Relaxed structures: Sc6Al2O

In Sc6Al2O, one O atom in 4 was replaced by N or S. All runs used one cell of 36 atoms, in which the atoms and the lattice relaxed.

Sc6Al2O (Fm-3m), relaxed in r2SCAN+rVV10:
{"group": "Fm-3m", "cell": {"a": 8.807}, "sites": [["Al", "8c", 0.25, 0.25, 0.25], ["O", "4a", 0, 0, 0], ["Sc", "24e", 0, 0, 0.248]]}

N substituting for O in Sc6Al2O (Fm-3m), 1 in 4, relaxed in r2SCAN:
{"group": "Pm-3m", "cell": {"a": 8.839}, "sites": [["Al", "8g", 0.2506, 0.2506, 0.2506], ["N", "1a", 0, 0, 0], ["O", "3c", 0, 0.5, 0.5], ["Sc", "6e", 0, 0, 0.246], ["Sc", "6f", 0.248, 0.5, 0.5], ["Sc", "12h", 0, 0.2526, 0.5]]}

N substituting for O in Sc6Al2O (Fm-3m), 1 in 4, relaxed in PBEsol:
{"group": "Pm-3m", "cell": {"a": 8.756}, "sites": [["Al", "8g", 0.2505, 0.2505, 0.2505], ["N", "1a", 0, 0, 0], ["O", "3c", 0, 0.5, 0.5], ["Sc", "6e", 0, 0, 0.246], ["Sc", "6f", 0.2477, 0.5, 0.5], ["Sc", "12h", 0, 0.2529, 0.5]]}

N substituting for O in Sc6Al2O (Fm-3m), 1 in 4, relaxed in r2SCAN+rVV10:
{"group": "Pm-3m", "cell": {"a": 8.817}, "sites": [["Al", "8g", 0.2506, 0.2506, 0.2506], ["N", "1a", 0, 0, 0], ["O", "3c", 0, 0.5, 0.5], ["Sc", "6e", 0, 0, 0.2462], ["Sc", "6f", 0.2482, 0.5, 0.5], ["Sc", "12h", 0, 0.2525, 0.5]]}

N substituting for O in Sc6Al2O (Fm-3m), 1 in 4, relaxed in HSE06:
{"group": "Pm-3m", "cell": {"a": 8.846}, "sites": [["Al", "8g", 0.2506, 0.2506, 0.2506], ["N", "1a", 0, 0, 0], ["O", "3c", 0, 0.5, 0.5], ["Sc", "6e", 0, 0, 0.2453], ["Sc", "6f", 0.2476, 0.5, 0.5], ["Sc", "12h", 0, 0.2532, 0.5]]}

S substituting for O in Sc6Al2O (Fm-3m), 1 in 4, relaxed in r2SCAN:
{"group": "Pm-3m", "cell": {"a": 8.919}, "sites": [["Al", "8g", 0.2517, 0.2517, 0.2517], ["O", "3c", 0, 0.5, 0.5], ["S", "1a", 0, 0, 0], ["Sc", "6e", 0, 0, 0.2679], ["Sc", "6f", 0.2487, 0.5, 0.5], ["Sc", "12h", 0, 0.2556, 0.5]]}

S substituting for O in Sc6Al2O (Fm-3m), 1 in 4, relaxed in PBEsol:
{"group": "Pm-3m", "cell": {"a": 8.835}, "sites": [["Al", "8g", 0.2512, 0.2512, 0.2512], ["O", "3c", 0, 0.5, 0.5], ["S", "1a", 0, 0, 0], ["Sc", "6e", 0, 0, 0.2674], ["Sc", "6f", 0.2483, 0.5, 0.5], ["Sc", "12h", 0, 0.2558, 0.5]]}

S substituting for O in Sc6Al2O (Fm-3m), 1 in 4, relaxed in r2SCAN+rVV10:
{"group": "Pm-3m", "cell": {"a": 8.897}, "sites": [["Al", "8g", 0.2515, 0.2515, 0.2515], ["O", "3c", 0, 0.5, 0.5], ["S", "1a", 0, 0, 0], ["Sc", "6e", 0, 0, 0.2681], ["Sc", "6f", 0.2488, 0.5, 0.5], ["Sc", "12h", 0, 0.2555, 0.5]]}

S substituting for O in Sc6Al2O (Fm-3m), 1 in 4, relaxed in HSE06:
{"group": "Pm-3m", "cell": {"a": 8.926}, "sites": [["Al", "8g", 0.2521, 0.2521, 0.2521], ["O", "3c", 0, 0.5, 0.5], ["S", "1a", 0, 0, 0], ["Sc", "6e", 0, 0, 0.2664], ["Sc", "6f", 0.2481, 0.5, 0.5], ["Sc", "12h", 0, 0.2557, 0.5]]}
